Relaxed structures: MgScAu4Zn2

One point defect at a time was put into MgScAu4Zn2: Au-on-Mg antisite; Mg-on-Zn antisite; Au-on-Zn antisite. The perfect cell has 32 atoms. Its lattice was held, and the atoms relaxed.

MgScAu4Zn2 (R-3m), relaxed in r2SCAN (VASP):
{"group": "R-3m", "cell": {"a": 4.574, "c": 22.494}, "sites": [["Au", "6c", 0, 0, 0.1262], ["Au", "6c", 0, 0, 0.3777], ["Mg", "3b", 0, 0, 0.5], ["Sc", "3a", 0, 0, 0], ["Zn", "6c", 0, 0, 0.2504]]}

MgScAu4Zn2 (R-3m), relaxed in PBEsol (Quantum ESPRESSO):
{"group": "R-3m", "cell": {"a": 4.539, "c": 22.269}, "sites": [["Au", "6c", 0, 0, 0.1261], ["Au", "6c", 0, 0, 0.3771], ["Mg", "3b", 0, 0, 0.5], ["Sc", "3a", 0, 0, 0], ["Zn", "6c", 0, 0, 0.2509]]}

A neutral Au-on-Mg antisite in MgScAu4Zn2 (R-3m), 32-atom cell, relaxed in r2SCAN (VASP):
{"group": "R-3m", "cell": {"a": 9.149, "c": 22.494}, "sites": [["Au", "3a", 0, 0, 0], ["Au", "6c", 0, 0, 0.1245], ["Au", "6c", 0, 0, 0.3743], ["Au", "18h", 0.0014, 0.5007, 0.1221], ["Au", "18h", 0.0064, 0.5032, 0.3744], ["Mg", "9e", 0, 0.5, 0], ["Sc", "3b", 0, 0, 0.5], ["Sc", "9d", 0, 0.5, 0.5], ["Zn", "6c", 0, 0, 0.2495], ["Zn", "18h", 0.0004, 0.5002, 0.7506]]}

A neutral Au-on-Mg antisite in MgScAu4Zn2 (R-3m), 32-atom cell, relaxed in PBEsol (Quantum ESPRESSO):
{"group": "R-3m", "cell": {"a": 9.077, "c": 22.269}, "sites": [["Au", "3b", 0, 0, 0.5], ["Au", "6c", 0, 0, 0.1257], ["Au", "6c", 0, 0, 0.3755], ["Au", "18h", 0.0007, 0.5004, 0.6227], ["Au", "18h", 0.0046, 0.5023, 0.8744], ["Mg", "9d", 0, 0.5, 0.5], ["Sc", "3a", 0, 0, 0], ["Sc", "9e", 0, 0.5, 0], ["Zn", "6c", 0, 0, 0.2508], ["Zn", "18h", 0.0003, 0.5001, 0.2511]]}

A neutral Mg-on-Zn antisite in MgScAu4Zn2 (R-3m), 32-atom cell, relaxed in r2SCAN (VASP):
{"group": "R3m", "cell": {"a": 9.149, "c": 22.494}, "sites": [["Au", "3a", 0, 0, 0.1121], ["Au", "3a", 0, 0, 0.3737], ["Au", "3a", 0, 0, 0.6243], ["Au", "3a", 0, 0, 0.8691], ["Au", "9b", 0.1686, 0.3371, 0.9601], ["Au", "9b", 0.1686, 0.3372, 0.4589], ["Au", "9b", 0.1689, 0.3378, 0.2142], ["Au", "9b", 0.1699, 0.3397, 0.7068], ["Mg", "3a", 0, 0, 0.7466], ["Mg", "3a", 0, 0, 0.9914], ["Mg", "9b", 0.1669, 0.3337, 0.3357], ["Sc", "3a", 0, 0, 0.499], ["Sc", "9b", 0.1728, 0.3456, 0.8339], ["Zn", "3a", 0, 0, 0.2481], ["Zn", "9b", 0.1688, 0.3376, 0.5834], ["Zn", "9b", 0.169, 0.3379, 0.0856]]}

A neutral Mg-on-Zn antisite in MgScAu4Zn2 (R-3m), 32-atom cell, relaxed in PBEsol (Quantum ESPRESSO):
{"group": "R3m", "cell": {"a": 9.077, "c": 22.269}, "sites": [["Au", "3a", 0, 0, 0.1154], ["Au", "3a", 0, 0, 0.3729], ["Au", "3a", 0, 0, 0.6233], ["Au", "3a", 0, 0, 0.8707], ["Au", "9b", 0.1682, 0.3365, 0.459], ["Au", "9b", 0.1687, 0.3374, 0.96], ["Au", "9b", 0.169, 0.3381, 0.2127], ["Au", "9b", 0.1703, 0.3406, 0.7074], ["Mg", "3a", 0, 0, 0.7469], ["Mg", "3a", 0, 0, 0.9933], ["Mg", "9b", 0.1672, 0.3344, 0.3352], ["Sc", "3a", 0, 0, 0.4983], ["Sc", "9b", 0.1715, 0.343, 0.8342], ["Zn", "3a", 0, 0, 0.2469], ["Zn", "9b", 0.1686, 0.3373, 0.5834], ["Zn", "9b", 0.1689, 0.3377, 0.0855]]}

A neutral Au-on-Zn antisite in MgScAu4Zn2 (R-3m), 32-atom cell, relaxed in r2SCAN (VASP):
{"group": "R3m", "cell": {"a": 9.149, "c": 22.494}, "sites": [["Au", "3a", 0, 0, 0.1338], ["Au", "3a", 0, 0, 0.3747], ["Au", "3a", 0, 0, 0.6278], ["Au", "3a", 0, 0, 0.758], ["Au", "3a", 0, 0, 0.8917], ["Au", "9b", 0.0032, 0.5016, 0.6247], ["Au", "9b", 0.0119, 0.5059, 0.8746], ["Au", "9b", 0.0208, 0.5104, 0.1207], ["Au", "9b", 0.168, 0.336, 0.7037], ["Mg", "3a", 0, 0, 0.0102], ["Mg", "9b", 0.002, 0.501, 0.9981], ["Sc", "3a", 0, 0, 0.5046], ["Sc", "9b", 0.0191, 0.5095, 0.497], ["Zn", "3a", 0, 0, 0.2551], ["Zn", "9b", 0.0066, 0.5033, 0.2468], ["Zn", "9b", 0.0088, 0.5044, 0.7492]]}

A neutral Au-on-Zn antisite in MgScAu4Zn2 (R-3m), 32-atom cell, relaxed in PBEsol (Quantum ESPRESSO):
{"group": "R3m", "cell": {"a": 9.077, "c": 22.269}, "sites": [["Au", "3a", 0, 0, 0.1332], ["Au", "3a", 0, 0, 0.3757], ["Au", "3a", 0, 0, 0.6281], ["Au", "3a", 0, 0, 0.758], ["Au", "3a", 0, 0, 0.89], ["Au", "9b", 0.0041, 0.502, 0.6244], ["Au", "9b", 0.0115, 0.5058, 0.8742], ["Au", "9b", 0.0196, 0.5098, 0.1216], ["Au", "9b", 0.1675, 0.3349, 0.7038], ["Mg", "3a", 0, 0, 0.0093], ["Mg", "9b", 0.0023, 0.5012, 0.9984], ["Sc", "3a", 0, 0, 0.5049], ["Sc", "9b", 0.0175, 0.5087, 0.4969], ["Zn", "3a", 0, 0, 0.255], ["Zn", "9b", 0.0066, 0.5033, 0.2466], ["Zn", "9b", 0.0084, 0.5042, 0.7493]]}
